Relaxed structures: Zr2Nb

The outermost plane of Nb on both faces of a (100) film of Zr2Nb was replaced by V, Mo or Ta. The film has 15 atoms in its cell. They relaxed, at the in-plane lattice that an earlier step gave it.

A (100) film of Zr2Nb, about 8 Å thick, relaxed in PBEsol:
15
Lattice="3.308 0 0 0 11.3036 0 0 0 19.6159" pbc="T T F"
Zr 0 3.02 6.577
Zr 0 10.434 6.638
Nb 0 6.308 6.707
Nb 1.654 4.857 8.108
Zr 1.654 8.234 8.07
Zr 1.654 1.041 8.24
Zr 0 3.145 9.808
Nb 0 6.45 9.808
Zr 0 10.197 9.808
Zr 1.654 1.041 11.376
Nb 1.654 4.857 11.508
Zr 1.654 8.234 11.546
Nb 0 6.308 12.908
Zr 0 3.02 13.039
Zr 0 10.434 12.978

A (100) film of Zr2Nb, about 8 Å thick, with V for the outermost Nb, relaxed in PBEsol:
15
Lattice="3.308 0 0 0 11.3036 0 0 0 19.4615" pbc="T T F"
Zr 0 3.054 6.51
Zr 0 10.429 6.573
V 0 6.265 6.789
Nb 1.654 4.886 8.038
Zr 1.654 8.199 7.965
Zr 1.654 1.05 8.163
Zr 0 3.137 9.731
Nb 0 6.49 9.731
Zr 0 10.185 9.731
Zr 1.654 1.05 11.298
Nb 1.654 4.886 11.424
Zr 1.654 8.199 11.496
V 0 6.265 12.673
Zr 0 10.429 12.888
Zr 0 3.054 12.951

A (100) film of Zr2Nb, about 8 Å thick, with Mo for the outermost Nb, relaxed in PBEsol:
15
Lattice="3.308 0 0 0 11.3036 0 0 0 19.4615" pbc="T T F"
Zr 0 3.006 6.517
Zr 0 10.497 6.545
Mo 0 6.294 6.735
Zr 1.654 8.188 7.881
Nb 1.654 4.898 8.03
Zr 1.654 1.015 8.197
Zr 0 3.155 9.731
Nb 0 6.526 9.731
Zr 0 10.104 9.731
Zr 1.654 1.015 11.264
Nb 1.654 4.898 11.431
Zr 1.654 8.188 11.58
Mo 0 6.294 12.726
Zr 0 3.006 12.945
Zr 0 10.497 12.917

A (100) film of Zr2Nb, about 8 Å thick, with Ta for the outermost Nb, relaxed in PBEsol:
15
Lattice="3.308 0 0 0 11.3036 0 0 0 19.4615" pbc="T T F"
Zr 0 3.077 6.461
Zr 0 10.358 6.561
Ta 0 6.346 6.656
Nb 1.654 4.825 8.026
Zr 1.654 1.058 8.102
Zr 1.654 8.244 8.053
Zr 0 3.093 9.731
Nb 0 6.39 9.731
Zr 0 10.283 9.731
Zr 1.654 1.058 11.36
Nb 1.654 4.825 11.435
Zr 1.654 8.244 11.409
Ta 0 6.346 12.805
Zr 0 10.358 12.9
Zr 0 3.077 13
